Crystal record: ScSbSTe2 (R3m)

ScSbSTe2 was derived from BiSbSTe2 (R3m; itself made from Sb2Te3 by substitution) by replacing Bi by Sc.

Structure relaxed by PBE+D3(BJ) in the program GPAW.

Computing times, on virtual CPUs of a shared server
Method | k-points | One run
PBE+D3(BJ) (GPAW) | 10×10×10 | 4.4 min on 8 CPUs
One run is the wall time to compute the 5-atom cell from scratch, at fixed geometry with those k-points, plus any analysis of its bands, orbitals and charges, which differs between methods.

The formation energy's elemental references include the S8 molecule.

{"space_group": "R3m (No. 160, hexagonal axes)", "abc_angstrom": [3.99, 3.99, 28.647], "angles": [90, 90, 120], "sites": [["S", "3a", 0, 0, 0.0102], ["Sb", "3a", 0, 0, 0.6059], ["Te", "3a", 0, 0, 0.7833], ["Te", "3a", 0, 0, 0.2105], ["Sc", "3a", 0, 0, 0.3901]]}

Property | PBE+D3(BJ)
Formation energy (eV/atom) | −0.844
Volume per atom (Å³) | 26.33